Computed properties of Ta4InGa (C2/m)

This crystal was derived from Ti4InGa (C2/m) by replacing Ti by Ta.

How was it computed?
r2SCAN: meta-GGA DFT (VASP), gave the structure
PBEsol: plane-wave DFT (VASP), relaxed for itself

Computing times, on virtual CPUs of a shared Intel Xeon server
Method | k-points | One run
r2SCAN (VASP) | 13×13×5 | not given
r2SCAN (GPAW) | 13×13×5 | 6 min on 8 CPUs
PBEsol (VASP) | 13×13×5 | not given
TM (VASP) | 13×13×5 | not given
One run is the wall time to compute the 6-atom cell from scratch, at fixed geometry with those k-points, plus any analysis of its bands, orbitals and charges, which differs between methods.

The density of states is a broadened average over interpolated bands, and can be 20% or more from the value at the Fermi level itself. A review of the runs doubts the density of states, as the average over energy may be far from the value at the Fermi level itself, and can even change the other way.

Where are the atoms?
The crystal is monoclinic, C2/m (No. 12), with a = 9.635 Å, b = 3.489 Å, c = 6.898 Å, β = 110.8°. Its sites are Ta 4i (0.329, 0, 0.174), 4i (0.329, 0, 0.655); Ga 2c (0, 0, 1/2); In 2a (0, 0, 0).

What does the calculation predict?
Property | r2SCAN | PBEsol
Formation energy (eV/atom) | −0.013 | 0.005
Volume per atom (Å³) | 18.06 | 17.69
Density of states at E_F (states/eV per atom) | 0.78 | 0.81

It has no band gap in r2SCAN, and the states at the Fermi level are mainly Ta d. The machine-learned potential SevenNet-0 has no result, as it relaxes the crystal to another structure.